LaMn2Ir2As12 (C2/m)

The starting structure is that of LaOs4As12 (Im-3), with Os replaced by equal parts of Mn and Ir in one ordered arrangement.

Method
PBE: plane-wave DFT, gave the structure
PET-OMat-S: machine-learned potential, relaxed for itself
r2SCAN: meta-GGA DFT, at the PBE geometry

Computing times, on virtual CPUs of a shared Intel Xeon (Granite Rapids) server
Method | k-points | One run
PBE | 6×6×6 | 2 min on 16 CPUs
r2SCAN | 6×6×6 | 2.5 min on 12 CPUs
HSE06 | 3×3×3 | 6.2 min on 16 CPUs
PET-OMat-S | n/a | under 1 s on 1 CPU
One run is the wall time to compute the 17-atom cell from scratch, at fixed geometry with those k-points, plus any analysis of its bands, orbitals and charges, which differs between methods.

The formation energy's elemental references include antiferromagnetic fcc Mn. The spins were started parallel, and another order may lie lower.

Structure
The crystal is monoclinic (C2/m). Its primitive cell in fractional coordinates:
a, b, c = 7.388, 7.388, 8.536 Å; α, β, γ = 125.24°, 125.24°, 70.65°
Mn 0.5 0 0.5
Mn 0 0.5 0.5
As 0.3532 0.6622 0.1591
As 0.6468 0.3378 0.8409
As 0.6622 0.3532 0.1591
As 0.3378 0.6468 0.8409
As 0.1938 0.4974 0.354
As 0.8062 0.5026 0.646
As 0.5026 0.8062 0.646
As 0.4974 0.1938 0.354
As 0.8432 0.8432 0.5033
As 0.1568 0.1568 0.4967
As 0.8539 0.8539 0.2061
As 0.1461 0.1461 0.7939
La 0 0 0
Ir 0 0.5 0
Ir 0.5 0 0

Stability
At 0 K, PET-OMat-S finds no imaginary vibration at the zone centre.

Properties
Property | Method and value
Formation energy (eV/atom) | PBE gives −0.456, PET-OMat-S gives −0.453
Spin moment per atom (μB) | PBE gives 0.06, r2SCAN gives 0.06
Volume per atom (Å³) | PBE gives 18.28, PET-OMat-S gives 18.22
Bulk modulus (GPa) | PET-OMat-S gives 119

It has no band gap in PBE, and the states at the Fermi level are mainly Mn d.